Monoclinic BeAlSiP3 from first principles

BeAlSiP3 was built from BeAlSiN3 (Cc) by replacing N by P.

Method
We optimised the atoms and lattice with plane-wave r2SCAN in our DFT code, keeping the symmetry. We then ran G0W0@r2SCAN (VASP) on the result. For comparison we relaxed it with PBEsol (our DFT code).

Computing times, on virtual CPUs of a shared AMD EPYC server
Method | k-points | One run
r2SCAN (our DFT code) | 6×6×5 | 74 s on 1 CPU
PBEsol (our DFT code) | 6×6×5 | 44 s on 1 CPU
r2SCAN+D3(BJ) (our DFT code) | 6×6×5 | 43 s on 1 CPU
DD-r2SCANH (our DFT code) | 3×3×3 | 54 s on 1 CPU
HSE06 (our DFT code) | 3×3×3 | 60 s on 1 CPU
G0W0@r2SCAN (VASP) | 3×3×3 | not given
evGW0@r2SCAN (VASP) | 3×3×3 | not given
One run is the wall time to compute the 12-atom cell from scratch, at fixed geometry with those k-points, plus any analysis of its bands, orbitals and charges, which differs between methods. One run of DD-r2SCANH (our DFT code) leaves out the run for its permittivity. Semilocal runs correct the energies, forces and stresses of HSE06 (our DFT code) for a coarse k-mesh, and a single run's time leaves them out.

The G0W0@r2SCAN gap is rough, as its basis and k-mesh aren't fully converged. The formation energy's elemental references include orthorhombic P.

Structure
data_BeAlSiP3
_symmetry_space_group_name_H-M 'Cc'
_symmetry_Int_Tables_number 9
_cell_length_a 11.077
_cell_length_b 6.392
_cell_length_c 7.1
_cell_angle_alpha 90
_cell_angle_beta 121.11
_cell_angle_gamma 90
loop_
_atom_site_label
_atom_site_fract_x
_atom_site_fract_y
_atom_site_fract_z
Be1 0.4985 0.4185 0.4948
P1 0.0368 0.3969 0.1247
P2 0.208 0.0683 0.6367
P3 0.391 0.4152 0.1343
Al1 0.1724 0.5784 0.0107
Si1 0.3408 0.0846 0.0142

Stability
At 0 K, r2SCAN finds no imaginary vibration at the zone centre.

Properties
Band gap (eV): r2SCAN gives 1.78, G0W0@r2SCAN gives 2.41, PBEsol gives 1.33
Formation energy (eV/atom): r2SCAN gives −0.517, PBEsol gives −0.422
Volume per atom (Å³): r2SCAN gives 17.94, PBEsol gives 17.72
Mean static permittivity: r2SCAN gives 10.0, PBEsol gives 11.2
Bulk modulus (GPa): PBEsol gives 92
Harmonic-mean hole mass (m_e): r2SCAN gives 0.45, PBEsol gives 0.44

In r2SCAN the gap is indirect; the valence edge is mainly P p. The self-consistent evGW0@r2SCAN in the program VASP gives a band gap of 2.42 eV.